Relaxed structures: CoGe

Hydrostatic pressure was applied to CoGe. The atoms and the lattice relaxed at each pressure.

CoGe (P213), relaxed in r2SCAN+rVV10 (VASP):
{"group": "P2_13", "cell": {"a": 4.576}, "sites": [["Co", "4a", 0.1138, 0.8862, 0.3862], ["Ge", "4a", 0.0894, 0.4106, 0.5894]]}

CoGe (P213), relaxed in WC (SIESTA):
{"group": "P2_13", "cell": {"a": 4.59}, "sites": [["Co", "4a", 0.1117, 0.8883, 0.3883], ["Ge", "4a", 0.0902, 0.4098, 0.5902]]}

CoGe (P213), at 2 GPa, relaxed in r2SCAN (VASP):
{"group": "P2_13", "cell": {"a": 4.562}, "sites": [["Co", "4a", 0.1122, 0.8878, 0.3878], ["Ge", "4a", 0.09, 0.41, 0.59]]}

CoGe (P213), at 2 GPa, relaxed in PBEsol (Quantum ESPRESSO):
{"group": "P2_13", "cell": {"a": 4.551}, "sites": [["Co", "4a", 0.1109, 0.8891, 0.3891], ["Ge", "4a", 0.0904, 0.4096, 0.5904]]}

CoGe (P213), at 2 GPa, relaxed in LDA (VASP):
{"group": "P2_13", "cell": {"a": 4.529}, "sites": [["Co", "4a", 0.1112, 0.8888, 0.3888], ["Ge", "4a", 0.0899, 0.4101, 0.5899]]}

CoGe (P213), at 2 GPa, relaxed in r2SCAN+rVV10 (VASP):
{"group": "P2_13", "cell": {"a": 4.559}, "sites": [["Co", "4a", 0.1127, 0.8873, 0.3873], ["Ge", "4a", 0.0898, 0.4102, 0.5898]]}

CoGe (P213), at 2 GPa, relaxed in WC (SIESTA):
{"group": "P2_13", "cell": {"a": 4.572}, "sites": [["Co", "4a", 0.1108, 0.8892, 0.3892], ["Ge", "4a", 0.0906, 0.4094, 0.5906]]}

CoGe (P213), at 4 GPa, relaxed in r2SCAN (VASP):
{"group": "P2_13", "cell": {"a": 4.546}, "sites": [["Co", "4a", 0.1113, 0.8887, 0.3887], ["Ge", "4a", 0.0902, 0.4098, 0.5902]]}

CoGe (P213), at 4 GPa, relaxed in PBEsol (Quantum ESPRESSO):
{"group": "P2_13", "cell": {"a": 4.535}, "sites": [["Co", "4a", 0.1101, 0.8899, 0.3899], ["Ge", "4a", 0.0906, 0.4094, 0.5906]]}

CoGe (P213), at 4 GPa, relaxed in LDA (VASP):
{"group": "P2_13", "cell": {"a": 4.515}, "sites": [["Co", "4a", 0.1103, 0.8897, 0.3897], ["Ge", "4a", 0.0901, 0.4099, 0.5901]]}

CoGe (P213), at 4 GPa, relaxed in r2SCAN+rVV10 (VASP):
{"group": "P2_13", "cell": {"a": 4.544}, "sites": [["Co", "4a", 0.1118, 0.8882, 0.3882], ["Ge", "4a", 0.09, 0.41, 0.59]]}

CoGe (P213), at 4 GPa, relaxed in WC (SIESTA):
{"group": "P2_13", "cell": {"a": 4.559}, "sites": [["Co", "4a", 0.1106, 0.8894, 0.3894], ["Ge", "4a", 0.0906, 0.4094, 0.5906]]}

CoGe (P213), at 6 GPa, relaxed in r2SCAN (VASP):
{"group": "P2_13", "cell": {"a": 4.532}, "sites": [["Co", "4a", 0.1105, 0.8895, 0.3895], ["Ge", "4a", 0.0904, 0.4096, 0.5904]]}

CoGe (P213), at 6 GPa, relaxed in PBEsol (Quantum ESPRESSO):
{"group": "P2_13", "cell": {"a": 4.52}, "sites": [["Co", "4a", 0.1095, 0.8905, 0.3905], ["Ge", "4a", 0.0908, 0.4092, 0.5908]]}

CoGe (P213), at 6 GPa, relaxed in LDA (VASP):
{"group": "P2_13", "cell": {"a": 4.502}, "sites": [["Co", "4a", 0.1097, 0.8903, 0.3903], ["Ge", "4a", 0.0903, 0.4097, 0.5903]]}

CoGe (P213), at 6 GPa, relaxed in r2SCAN+rVV10 (VASP):
{"group": "P2_13", "cell": {"a": 4.529}, "sites": [["Co", "4a", 0.111, 0.889, 0.389], ["Ge", "4a", 0.0903, 0.4097, 0.5903]]}

CoGe (P213), at 6 GPa, relaxed in WC (SIESTA):
{"group": "P2_13", "cell": {"a": 4.546}, "sites": [["Co", "4a", 0.1104, 0.8896, 0.3896], ["Ge", "4a", 0.0906, 0.4094, 0.5906]]}

CoGe (P213), at 8 GPa, relaxed in r2SCAN (VASP):
{"group": "P2_13", "cell": {"a": 4.518}, "sites": [["Co", "4a", 0.1098, 0.8902, 0.3902], ["Ge", "4a", 0.0906, 0.4094, 0.5906]]}

CoGe (P213), at 8 GPa, relaxed in PBEsol (Quantum ESPRESSO):
{"group": "P2_13", "cell": {"a": 4.508}, "sites": [["Co", "4a", 0.109, 0.891, 0.391], ["Ge", "4a", 0.091, 0.409, 0.591]]}

CoGe (P213), at 8 GPa, relaxed in LDA (VASP):
{"group": "P2_13", "cell": {"a": 4.489}, "sites": [["Co", "4a", 0.1092, 0.8908, 0.3908], ["Ge", "4a", 0.0905, 0.4095, 0.5905]]}

CoGe (P213), at 8 GPa, relaxed in r2SCAN+rVV10 (VASP):
{"group": "P2_13", "cell": {"a": 4.516}, "sites": [["Co", "4a", 0.1103, 0.8897, 0.3897], ["Ge", "4a", 0.0905, 0.4095, 0.5905]]}

CoGe (P213), at 8 GPa, relaxed in WC (SIESTA):
{"group": "P2_13", "cell": {"a": 4.532}, "sites": [["Co", "4a", 0.1099, 0.8901, 0.3901], ["Ge", "4a", 0.0907, 0.4093, 0.5907]]}
